Relaxed structures: Ba2Cu3Se2O2

Films of Ba2Cu3Se2O2 with (100) faces were cut to different thicknesses. Each has the bulk's composition, and bare surfaces. Indices refer to the conventional cell of the ordered crystal (I4/mmm). The in-plane lattice was held at the bulk's, and all atoms relaxed.

Ba2Cu3Se2O2 (I4/mmm), relaxed in r2SCAN:
{"group": "I4/mmm", "cell": {"a": 4.064, "c": 20.16}, "sites": [["Ba", "4e", 0, 0, 0.4116], ["Cu", "2a", 0, 0, 0], ["Cu", "4d", 0, 0.5, 0.25], ["O", "4c", 0, 0.5, 0], ["Se", "4e", 0, 0, 0.1788]]}

The (100) surface of Ba2Cu3Se2O2 (I4/mmm), 4.0 Å film, relaxed in PBEsol:
18
Lattice="19.7758 0 0 0 4.0242 0 0 0 15.0121" pbc="T T F"
O 9.888 0 4.173
Cu 9.888 2.012 4.177
Se 5.462 2.012 5.753
Se 14.313 2.012 5.753
Ba 8.158 0 5.955
Ba 11.618 0 5.955
O 9.888 2.012 6.21
Cu 4.962 0 6.867
Cu 14.814 0 6.867
Cu 4.926 2.012 8.145
Cu 14.85 2.012 8.145
O 0 0 8.802
Ba 1.73 2.012 9.057
Ba 18.046 2.012 9.057
Se 4.426 0 9.26
Se 15.35 0 9.26
Cu 0 0 10.835
O 0 2.012 10.839

The (100) surface of Ba2Cu3Se2O2 (I4/mmm), 4.0 Å film, relaxed in r2SCAN:
18
Lattice="20.1599 0 0 0 4.0637 0 0 0 15.0121" pbc="T T F"
O 10.08 0 3.798
Cu 10.08 2.032 3.8
Ba 8.331 0 5.605
Ba 11.829 0 5.605
Se 5.631 2.032 5.773
O 10.08 2.032 5.84
Se 14.529 2.032 5.773
Cu 5.12 0 6.868
Cu 15.04 0 6.868
Cu 4.96 2.032 8.144
Cu 15.2 2.032 8.144
O 0 0 9.172
Se 4.449 0 9.24
Se 15.711 0 9.24
Ba 1.749 2.032 9.407
Ba 18.411 2.032 9.407
Cu 0 0 11.212
O 0 2.032 11.214

The (100) surface of Ba2Cu3Se2O2 (I4/mmm), 6.0 Å film, relaxed in PBEsol:
27
Lattice="19.7758 0 0 0 4.0242 0 0 0 17.0242" pbc="T T F"
Se 5.734 2.012 6.229
Se 14.042 2.012 6.229
O 0 0 6.457
Ba 1.745 2.012 6.488
Ba 18.031 2.012 6.488
Cu 9.888 2.012 6.585
O 9.888 0 6.654
Cu 4.891 0 7.076
Cu 14.885 0 7.076
Cu 0 0 8.512
Se 2.951 0 8.512
Ba 8.107 0 8.512
Ba 11.669 0 8.512
Se 16.824 0 8.512
O 0 2.012 8.512
Cu 5.176 2.012 8.512
O 9.888 2.012 8.512
Cu 14.6 2.012 8.512
Cu 4.891 0 9.949
Cu 14.885 0 9.949
O 9.888 0 10.37
Cu 9.888 2.012 10.439
Ba 1.745 2.012 10.536
Ba 18.031 2.012 10.536
O 0 0 10.567
Se 5.734 2.012 10.795
Se 14.042 2.012 10.795

The (100) surface of Ba2Cu3Se2O2 (I4/mmm), 6.0 Å film, relaxed in r2SCAN:
27
Lattice="20.1599 0 0 0 4.0637 0 0 0 17.0242" pbc="T T F"
Se 5.843 2.032 6.225
Se 14.317 2.032 6.225
O 0 0 6.453
Ba 1.767 2.032 6.476
Ba 18.393 2.032 6.476
O 10.08 0 6.64
Cu 10.08 2.032 6.58
Cu 5.006 0 7.09
Cu 15.154 0 7.09
Cu 0 0 8.512
Se 3.024 0 8.512
Ba 8.282 0 8.512
Ba 11.878 0 8.512
Se 17.136 0 8.512
O 0 2.032 8.512
Cu 5.346 2.032 8.512
O 10.08 2.032 8.512
Cu 14.814 2.032 8.512
Cu 5.006 0 9.935
Cu 15.154 0 9.935
O 10.08 0 10.384
Cu 10.08 2.032 10.444
Ba 1.767 2.032 10.548
Ba 18.393 2.032 10.548
O 0 0 10.571
Se 5.843 2.032 10.8
Se 14.317 2.032 10.8

The (100) surface of Ba2Cu3Se2O2 (I4/mmm), 8.0 Å film, relaxed in PBEsol:
36
Lattice="19.7758 0 0 0 4.0242 0 0 0 19.0363" pbc="T T F"
O 9.888 0 6.003
Cu 9.888 2.012 5.97
Se 5.364 2.012 6.204
Se 14.412 2.012 6.204
O 0 0 7
Ba 1.72 2.012 7.018
Ba 18.055 2.012 7.018
Cu 4.701 0 7.162
Cu 15.075 0 7.162
Ba 8.1 0 7.751
Ba 11.676 0 7.751
O 9.888 2.012 8.077
Cu 4.69 2.012 8.649
Cu 15.086 2.012 8.649
Cu 0 0 9.028
Se 3.185 0 9.033
Se 16.591 0 9.033
O 0 2.012 8.993
O 9.888 0 10.043
Se 6.703 2.012 10.004
Cu 9.888 2.012 10.008
Se 13.073 2.012 10.004
Cu 5.198 0 10.387
Cu 14.578 0 10.387
O 0 0 10.96
Ba 1.788 2.012 11.285
Ba 17.988 2.012 11.285
Cu 5.187 2.012 11.874
Cu 14.589 2.012 11.874
Ba 8.168 0 12.019
Ba 11.608 0 12.019
O 9.888 2.012 12.036
Se 4.524 0 12.832
Se 15.252 0 12.832
O 0 2.012 13.033
Cu 0 0 13.066

The (100) surface of Ba2Cu3Se2O2 (I4/mmm), 8.0 Å film, relaxed in r2SCAN:
36
Lattice="20.1599 0 0 0 4.0637 0 0 0 19.0363" pbc="T T F"
Cu 10.08 2.032 5.945
O 10.08 0 5.989
Se 5.487 2.032 6.151
Se 14.673 2.032 6.151
O 0 0 6.998
Ba 1.743 2.032 7.009
Ba 18.417 2.032 7.009
Cu 4.813 0 7.095
Cu 15.347 0 7.095
Ba 8.269 0 7.737
Ba 11.891 0 7.737
O 10.08 2.032 8.081
Cu 4.81 2.032 8.584
Cu 15.35 2.032 8.584
Cu 0 0 9.031
Se 3.299 0 9.003
Se 16.861 0 9.003
O 0 2.032 8.99
O 10.08 0 10.046
Se 6.781 2.032 10.033
Cu 10.08 2.032 10.006
Se 13.379 2.032 10.033
Cu 5.27 0 10.452
Cu 14.89 0 10.452
O 0 0 10.955
Ba 1.811 2.032 11.299
Ba 18.349 2.032 11.299
Cu 5.267 2.032 11.941
Cu 14.893 2.032 11.941
Ba 8.337 0 12.027
Ba 11.823 0 12.027
O 10.08 2.032 12.038
Se 4.593 0 12.885
Se 15.567 0 12.885
O 0 2.032 13.047
Cu 0 0 13.092
